Tetragonal Cs2MgSnTe4 from first principles

The starting structure is a calculated one, made by putting other elements into a structure from the Materials Project or the Crystallography Open Database and relaxing it with the learned potential PET-OMat.

Method
Structure relaxed by PBEsol in the program VASP. Relaxed separately: the hybrid HSE06 (VASP) and the machine-learned potential PET-MAD-S 1.6.

Computing times, on virtual CPUs of a shared Intel Xeon server
Method | k-points | One run
PBEsol (VASP) | 5×5×5 | 95 s on 1 CPU
r2SCAN (VASP) | 5×5×5 | 2.4 min on 2 CPUs
r2SCAN-L (VASP) | 5×5×5 | 2.7 min on 4 CPUs
B1WC (VASP) | 3×3×3 | 3.2 min on 16 CPUs
HSE06 (VASP) | 3×3×3 | 2.4 min on 16 CPUs
PET-MAD-S 1.6 | n/a | under 1 s on 1 CPU
One run is the wall time to compute the 8-atom cell from scratch, at fixed geometry with those k-points, plus any analysis of its bands, orbitals and charges, which differs between methods. Semilocal runs correct the energies, forces and stresses of B1WC (VASP) and HSE06 (VASP) for a coarse k-mesh, and a single run's time leaves them out.

Spin-orbit coupling is left out of the properties listed below, though the crystal holds Te. The HSE06 k-mesh is coarse, which can put its gap about 0.05 eV off.

Structure
The crystal is tetragonal (I-42m). Its primitive cell in JSON:
{"lattice_angstrom": [[-4.5254, 4.5254, 3.6968], [4.5254, -4.5254, 3.6968], [4.5254, 4.5254, -3.6968]], "species": ["Mg", "Sn", "Te", "Te", "Te", "Te", "Cs", "Cs"], "fractional": [[0.0, 0.0, 0.0], [0.5, 0.5, 0.0], [0.9083, 0.9083, 0.3316], [0.4233, 0.0917, 0.0], [0.5767, 0.5767, 0.6684], [0.0917, 0.4233, 0.0], [0.0, 0.5, 0.5], [0.5, 0.0, 0.5]]}

Stability
At 0 K, PBEsol finds no imaginary vibration at the zone centre.

Properties
Property | PBEsol | HSE06 | PET-MAD-S 1.6
Band gap (eV) | 1.01 | 2.00 | n/a
Formation energy (eV/atom) | −0.752 | −0.890 | −0.967
Volume per atom (Å³) | 37.85 | 40.55 | 39.90
Mean static permittivity | 9.5 | n/a | n/a
Bulk modulus (GPa) | 17 | n/a | 17

In PBEsol the gap is indirect; the valence edge is mainly Te p; the conduction edge is mainly Te p and Sn s.